Relaxed structures: ZrTi7Si8

In ZrTi7Si8, every Ti atom was replaced by Hf or Ta. Each began in the structure of ZrTi7Si8, and the atoms and the lattice relaxed within its symmetry.

ZrTi7Si8 (Pmmm), unstable to distortion according to a learned potential, relaxed in r2SCAN (VASP):
{"group": "Pmmm", "cell": {"a": 3.679, "b": 7.655, "c": 8.451}, "sites": [["Si", "2m", 0, 0.2397, 0], ["Si", "2n", 0, 0.2492, 0.5], ["Si", "4v", 0.5, 0.2469, 0.2568], ["Ti", "1b", 0.5, 0, 0], ["Ti", "1d", 0.5, 0, 0.5], ["Ti", "1h", 0.5, 0.5, 0.5], ["Ti", "2q", 0, 0, 0.2552], ["Ti", "2r", 0, 0.5, 0.2598], ["Zr", "1f", 0.5, 0.5, 0]]}

ZrHf7Si8 (Pmmm), unstable to distortion according to a learned potential, relaxed in PBEsol (VASP):
{"group": "Pmmm", "cell": {"a": 3.856, "b": 7.638, "c": 9.263}, "sites": [["Hf", "1b", 0.5, 0, 0], ["Hf", "1d", 0.5, 0, 0.5], ["Hf", "1h", 0.5, 0.5, 0.5], ["Hf", "2q", 0, 0, 0.2505], ["Hf", "2r", 0, 0.5, 0.2511], ["Si", "2m", 0, 0.2485, 0], ["Si", "2n", 0, 0.2502, 0.5], ["Si", "4v", 0.5, 0.2495, 0.2512], ["Zr", "1f", 0.5, 0.5, 0]]}

ZrTa7Si8 (Pmmm), unstable to distortion according to a learned potential, relaxed in r2SCAN (VASP):
{"group": "Pmmm", "cell": {"a": 3.568, "b": 7.539, "c": 9.489}, "sites": [["Si", "2m", 0, 0.2434, 0], ["Si", "2n", 0, 0.2506, 0.5], ["Si", "4v", 0.5, 0.248, 0.2299], ["Ta", "1b", 0.5, 0, 0], ["Ta", "1d", 0.5, 0, 0.5], ["Ta", "1h", 0.5, 0.5, 0.5], ["Ta", "2q", 0, 0, 0.2591], ["Ta", "2r", 0, 0.5, 0.2605], ["Zr", "1f", 0.5, 0.5, 0]]}

ZrTa7Si8 (Pmmm), unstable to distortion according to a learned potential, relaxed in PBEsol (VASP):
{"group": "Pmmm", "cell": {"a": 3.555, "b": 7.555, "c": 9.341}, "sites": [["Si", "2m", 0, 0.2439, 0], ["Si", "2n", 0, 0.2505, 0.5], ["Si", "4v", 0.5, 0.2486, 0.2381], ["Ta", "1b", 0.5, 0, 0], ["Ta", "1d", 0.5, 0, 0.5], ["Ta", "1h", 0.5, 0.5, 0.5], ["Ta", "2q", 0, 0, 0.2567], ["Ta", "2r", 0, 0.5, 0.2586], ["Zr", "1f", 0.5, 0.5, 0]]}

ZrHf7Si8 (Pmmm), held on the lattice of ZrTi7Si8, relaxed in r2SCAN (VASP):
{"group": "Pmmm", "cell": {"a": 3.679, "b": 7.656, "c": 8.45}, "sites": [["Hf", "1b", 0.5, 0, 0], ["Hf", "1d", 0.5, 0, 0.5], ["Hf", "1h", 0.5, 0.5, 0.5], ["Hf", "2q", 0, 0, 0.2503], ["Hf", "2r", 0, 0.5, 0.2504], ["Si", "2m", 0, 0.2485, 0], ["Si", "2n", 0, 0.2502, 0.5], ["Si", "4v", 0.5, 0.2494, 0.2518], ["Zr", "1f", 0.5, 0.5, 0]]}

ZrHf7Si8 (Pmmm), held on the lattice of ZrTi7Si8, relaxed in PBEsol (VASP):
{"group": "Pmmm", "cell": {"a": 3.648, "b": 7.624, "c": 8.369}, "sites": [["Hf", "1b", 0.5, 0, 0], ["Hf", "1d", 0.5, 0, 0.5], ["Hf", "1h", 0.5, 0.5, 0.5], ["Hf", "2q", 0, 0, 0.2503], ["Hf", "2r", 0, 0.5, 0.2505], ["Si", "2m", 0, 0.2489, 0], ["Si", "2n", 0, 0.2502, 0.5], ["Si", "4v", 0.5, 0.2495, 0.2512], ["Zr", "1f", 0.5, 0.5, 0]]}
